Relaxed structures: Zn7S2Te5

In Zn7S2Te5, every Zn atom was replaced by Mg, Mn or Hg. Each began in the structure of Zn7S2Te5, and the atoms and the lattice relaxed within its symmetry.

Zn7S2Te5 (R3m), relaxed in r2SCAN (VASP):
{"group": "R3m", "cell": {"a": 4.19, "c": 71.692}, "sites": [["S", "3a", 0, 0, 0.1053], ["S", "3a", 0, 0, 0.6806], ["Te", "3a", 0, 0, 0.2511], ["Te", "3a", 0, 0, 0.3926], ["Te", "3a", 0, 0, 0.5343], ["Te", "3a", 0, 0, 0.8175], ["Te", "3a", 0, 0, 0.9679], ["Zn", "3a", 0, 0, 0.0727], ["Zn", "3a", 0, 0, 0.2144], ["Zn", "3a", 0, 0, 0.3558], ["Zn", "3a", 0, 0, 0.4976], ["Zn", "3a", 0, 0, 0.6482], ["Zn", "3a", 0, 0, 0.7806], ["Zn", "3a", 0, 0, 0.9313]]}

Zn7S2Te5 (R3m), relaxed in PBEsol (VASP):
{"group": "R3m", "cell": {"a": 4.16, "c": 71.234}, "sites": [["S", "3a", 0, 0, 0.3193], ["S", "3a", 0, 0, 0.8945], ["Te", "3a", 0, 0, 0.0322], ["Te", "3a", 0, 0, 0.1825], ["Te", "3a", 0, 0, 0.4658], ["Te", "3a", 0, 0, 0.6073], ["Te", "3a", 0, 0, 0.749], ["Zn", "3a", 0, 0, 0.0688], ["Zn", "3a", 0, 0, 0.2194], ["Zn", "3a", 0, 0, 0.3519], ["Zn", "3a", 0, 0, 0.5024], ["Zn", "3a", 0, 0, 0.6442], ["Zn", "3a", 0, 0, 0.7856], ["Zn", "3a", 0, 0, 0.9271]]}

Mg7S2Te5 (R3m), relaxed in PBEsol (VASP):
{"group": "R3m", "cell": {"a": 4.381, "c": 75.791}, "sites": [["Mg", "3a", 0, 0, 0.0683], ["Mg", "3a", 0, 0, 0.2202], ["Mg", "3a", 0, 0, 0.3508], ["Mg", "3a", 0, 0, 0.503], ["Mg", "3a", 0, 0, 0.6442], ["Mg", "3a", 0, 0, 0.7856], ["Mg", "3a", 0, 0, 0.9268], ["S", "3a", 0, 0, 0.3186], ["S", "3a", 0, 0, 0.8946], ["Te", "3a", 0, 0, 0.0316], ["Te", "3a", 0, 0, 0.1836], ["Te", "3a", 0, 0, 0.4662], ["Te", "3a", 0, 0, 0.6075], ["Te", "3a", 0, 0, 0.7489]]}

Mn7S2Te5 (R3m), spin-polarized, relaxed in PBEsol (VASP):
{"group": "R3m", "cell": {"a": 4.184, "c": 74.188}, "sites": [["Mn", "3a", 0, 0, 0.0737], ["Mn", "3a", 0, 0, 0.215], ["Mn", "3a", 0, 0, 0.355], ["Mn", "3a", 0, 0, 0.4972], ["Mn", "3a", 0, 0, 0.6503], ["Mn", "3a", 0, 0, 0.7784], ["Mn", "3a", 0, 0, 0.9327], ["S", "3a", 0, 0, 0.1054], ["S", "3a", 0, 0, 0.6819], ["Te", "3a", 0, 0, 0.251], ["Te", "3a", 0, 0, 0.3921], ["Te", "3a", 0, 0, 0.5333], ["Te", "3a", 0, 0, 0.8156], ["Te", "3a", 0, 0, 0.9686]]}

Hg7S2Te5 (R3m), relaxed in PBEsol (VASP):
{"group": "R3m", "cell": {"a": 4.484, "c": 76.922}, "sites": [["Hg", "3a", 0, 0, 0.0688], ["Hg", "3a", 0, 0, 0.2192], ["Hg", "3a", 0, 0, 0.3522], ["Hg", "3a", 0, 0, 0.5022], ["Hg", "3a", 0, 0, 0.644], ["Hg", "3a", 0, 0, 0.7855], ["Hg", "3a", 0, 0, 0.9273], ["S", "3a", 0, 0, 0.3192], ["S", "3a", 0, 0, 0.8942], ["Te", "3a", 0, 0, 0.0326], ["Te", "3a", 0, 0, 0.1824], ["Te", "3a", 0, 0, 0.4658], ["Te", "3a", 0, 0, 0.6074], ["Te", "3a", 0, 0, 0.7492]]}

Mn7S2Te5 (R3m), held on the lattice of Zn7S2Te5, spin-polarized, relaxed in r2SCAN (VASP):
{"group": "R3m", "cell": {"a": 4.19, "c": 71.687}, "sites": [["Mn", "3a", 0, 0, 0.0733], ["Mn", "3a", 0, 0, 0.2146], ["Mn", "3a", 0, 0, 0.3546], ["Mn", "3a", 0, 0, 0.4965], ["Mn", "3a", 0, 0, 0.6503], ["Mn", "3a", 0, 0, 0.7779], ["Mn", "3a", 0, 0, 0.9325], ["S", "3a", 0, 0, 0.1061], ["S", "3a", 0, 0, 0.6829], ["Te", "3a", 0, 0, 0.2513], ["Te", "3a", 0, 0, 0.3922], ["Te", "3a", 0, 0, 0.5333], ["Te", "3a", 0, 0, 0.8154], ["Te", "3a", 0, 0, 0.9691]]}

Mn7S2Te5 (R3m), held on the lattice of Zn7S2Te5, spin-polarized, relaxed in PBEsol (VASP):
{"group": "R3m", "cell": {"a": 4.16, "c": 71.219}, "sites": [["Mn", "3a", 0, 0, 0.0672], ["Mn", "3a", 0, 0, 0.2231], ["Mn", "3a", 0, 0, 0.3491], ["Mn", "3a", 0, 0, 0.5036], ["Mn", "3a", 0, 0, 0.6457], ["Mn", "3a", 0, 0, 0.7855], ["Mn", "3a", 0, 0, 0.9264], ["S", "3a", 0, 0, 0.3168], ["S", "3a", 0, 0, 0.894], ["Te", "3a", 0, 0, 0.0305], ["Te", "3a", 0, 0, 0.1849], ["Te", "3a", 0, 0, 0.4668], ["Te", "3a", 0, 0, 0.6076], ["Te", "3a", 0, 0, 0.7488]]}
